Relaxed structures: ZrOS

In ZrOS, every S atom was replaced by Se or Te. Each began in the structure of ZrOS, and the atoms and the lattice relaxed within its symmetry.

ZrOSe (P-4m2), unstable to distortion according to a learned potential, relaxed in PBEsol (VASP):
{"group": "P-4m2", "cell": {"a": 3.688, "c": 9.289}, "sites": [["O", "2g", 0, 0.5, 0.5842], ["Se", "2g", 0, 0.5, 0.1837], ["Zr", "1a", 0, 0, 0], ["Zr", "1c", 0.5, 0.5, 0.5]]}

ZrOTe (P-4m2), unstable to distortion according to a learned potential, relaxed in PBEsol (VASP):
{"group": "P-4m2", "cell": {"a": 3.69, "c": 10.16}, "sites": [["O", "2g", 0, 0.5, 0.5772], ["Te", "2g", 0, 0.5, 0.1992], ["Zr", "1a", 0, 0, 0], ["Zr", "1c", 0.5, 0.5, 0.5]]}

ZrOSe (P-4m2), held on the lattice of ZrOS, relaxed in PBEsol (VASP):
{"group": "P-4m2", "cell": {"a": 3.709, "c": 8.255}, "sites": [["O", "2g", 0, 0.5, 0.5916], ["Se", "2g", 0, 0.5, 0.2008], ["Zr", "1a", 0, 0, 0], ["Zr", "1c", 0.5, 0.5, 0.5]]}
